Relaxed structures: PbTe

In PbTe, one Pb atom in 16 was replaced by Ag, Hg or Bi. All runs used one cell of 32 atoms, in which the atoms and the lattice relaxed.

Ag substituting for Pb in PbTe (Fm-3m), 1 in 16, relaxed in r2SCAN (VASP):
{"group": "Im-3m", "cell": {"a": 12.979}, "sites": [["Ag", "2a", 0, 0, 0], ["Pb", "6b", 0, 0, 0.5], ["Pb", "24h", 0, 0.2485, 0.2485], ["Te", "8c", 0.25, 0.25, 0.25], ["Te", "12d", 0, 0.25, 0.5], ["Te", "12e", 0, 0, 0.2427]]}

Ag substituting for Pb in PbTe (Fm-3m), 1 in 16, relaxed in PBE (GPAW):
{"group": "Im-3m", "cell": {"a": 13.016}, "sites": [["Ag", "2a", 0, 0, 0], ["Pb", "6b", 0, 0, 0.5], ["Pb", "24h", 0, 0.2487, 0.2487], ["Te", "8c", 0.25, 0.25, 0.25], ["Te", "12d", 0, 0.25, 0.5], ["Te", "12e", 0, 0, 0.2419]]}

Hg substituting for Pb in PbTe (Fm-3m), 1 in 16, relaxed in r2SCAN (VASP):
{"group": "Im-3m", "cell": {"a": 13.029}, "sites": [["Hg", "2a", 0, 0, 0], ["Pb", "6b", 0, 0, 0.5], ["Pb", "24h", 0, 0.2496, 0.2496], ["Te", "8c", 0.25, 0.25, 0.25], ["Te", "12d", 0, 0.25, 0.5], ["Te", "12e", 0, 0, 0.2445]]}

Hg substituting for Pb in PbTe (Fm-3m), 1 in 16, relaxed in PBE (GPAW):
{"group": "Im-3m", "cell": {"a": 13.07}, "sites": [["Hg", "2a", 0, 0, 0], ["Pb", "6b", 0, 0, 0.5], ["Pb", "24h", 0, 0.2497, 0.2497], ["Te", "8c", 0.25, 0.25, 0.25], ["Te", "12d", 0, 0.25, 0.5], ["Te", "12e", 0, 0, 0.2448]]}

Bi substituting for Pb in PbTe (Fm-3m), 1 in 16, relaxed in r2SCAN (VASP):
{"group": "Im-3m", "cell": {"a": 13.064}, "sites": [["Bi", "2a", 0, 0, 0], ["Pb", "6b", 0, 0, 0.5], ["Pb", "24h", 0, 0.2506, 0.2506], ["Te", "8c", 0.25, 0.25, 0.25], ["Te", "12d", 0, 0.25, 0.5], ["Te", "12e", 0, 0, 0.2463]]}
